Relaxed structures: CeSn3

The outermost plane of Ce on both faces of a (111) film of CeSn3 was replaced by Y, La or Eu. The film has 12 atoms in its cell. They relaxed, at the in-plane lattice that an earlier step gave it.

A (111) film of CeSn3, about 8 Å thick, relaxed in PBE (VASP):
12
Lattice="6.6735 0 0 -3.3368 5.7794 0 0 0 18.4489" pbc="T T F"
Sn 0 1.926 6.415
Sn -1.669 4.816 6.415
Sn 1.669 4.816 6.415
Ce 3.337 1.926 6.677
Sn 1.668 0.963 9.224
Sn 5.005 0.963 9.224
Ce 0 3.853 9.224
Sn 3.337 3.853 9.224
Ce 0 0 11.772
Sn 3.337 0 12.034
Sn -1.669 2.889 12.034
Sn 1.669 2.889 12.034

A (111) film of CeSn3, about 8 Å thick, with Y for the outermost Ce, spin-polarized, relaxed in PBE (VASP):
12
Lattice="6.6735 0 0 -3.3368 5.7794 0 0 0 18.6183" pbc="T T F"
Sn 0 1.922 6.465
Sn -1.672 4.819 6.465
Sn 1.672 4.819 6.465
Y 3.337 1.926 6.822
Sn 1.668 0.963 9.309
Sn 5.005 0.963 9.309
Ce 0 3.853 9.309
Sn 3.337 3.853 9.309
Y 0 0 11.796
Sn 3.337 0.005 12.153
Sn 1.672 2.887 12.153
Sn 5.001 2.887 12.153

A (111) film of CeSn3, about 8 Å thick, with La for the outermost Ce, spin-polarized, relaxed in PBE (VASP):
12
Lattice="6.6735 0 0 -3.3368 5.7794 0 0 0 18.6183" pbc="T T F"
Sn 0 1.929 6.482
Sn -1.666 4.815 6.482
Sn 1.666 4.815 6.482
La 3.337 1.926 6.668
Sn 1.668 0.963 9.309
Sn 5.005 0.963 9.309
Ce 0 3.853 9.309
Sn 3.337 3.853 9.309
La 0 0 11.95
Sn -1.666 2.891 12.136
Sn 1.666 2.891 12.136
Sn 0 5.777 12.136
